CsRb2TlCl4 (I4/mmm)

CsRb2TlCl4 was derived from Rb3TlCl4 (I4/mmm) by replacing 33.3% of the Rb by Cs in an ordered pattern.

Structure relaxed by r2SCAN in our DFT code. Also run on that structure: the hybrid HSE06 (our DFT code). Relaxed separately: PBEsol (our DFT code).

Computing times, on virtual CPUs of a shared AMD EPYC server
Method | k-points | One run
r2SCAN (our DFT code) | 5×5×5 | 57 s on 1 CPU
PBEsol (our DFT code) | 5×5×5 | 34 s on 1 CPU
r2SCAN+D3(BJ)-ATM (our DFT code) | 5×5×5 | 34 s on 1 CPU
TASK (VASP) | 5×5×5 | not given
HSE06 (our DFT code) | 3×3×3 | 72 s on 1 CPU
DSH+SOC (our DFT code) | 3×3×3 | 4.6 min on 4 CPUs
One run is the wall time to compute the 8-atom cell from scratch, at fixed geometry with those k-points, plus any analysis of its bands, orbitals and charges, which differs between methods. One run of DSH+SOC (our DFT code) leaves out the run for its permittivity.

Spin-orbit coupling is left out of the properties listed below, though the crystal holds Tl.

The crystal is tetragonal (I4/mmm). Its primitive cell in JSON:
{"lattice_angstrom": [[-3.3426, -6.6534, -3.3426], [3.3426, -6.6534, 3.3426], [-3.3426, 6.6534, 3.3426]], "species": ["Cl", "Cl", "Cl", "Cl", "Cs", "Rb", "Rb", "Tl"], "fractional": [[0.5, 0.0, 0.5], [0.0, 0.5, 0.5], [0.2614, 0.2614, 0.0], [0.7386, 0.7386, 0.0], [0.0, 0.0, 0.0], [0.75, 0.25, 0.5], [0.25, 0.75, 0.5], [0.5, 0.5, 0.0]]}

Property | Method and value
Band gap (eV) | r2SCAN gives 4.30, HSE06 gives 4.83, PBEsol gives 3.74
Formation energy (eV/atom) | r2SCAN gives −1.962, PBEsol gives −1.741
Volume per atom (Å³) | r2SCAN gives 37.17, PBEsol gives 35.66
Bulk modulus (GPa) | PBEsol gives 17
Harmonic-mean electron mass (m_e) | r2SCAN gives 0.761, PBEsol gives 0.708

In r2SCAN the gap is nearly direct; the valence edge is mainly Cl p and Tl s; the conduction edge is mainly Tl p.

At 0 K, r2SCAN finds it unstable, with imaginary vibration at the zone centre (down to 36i cm⁻¹).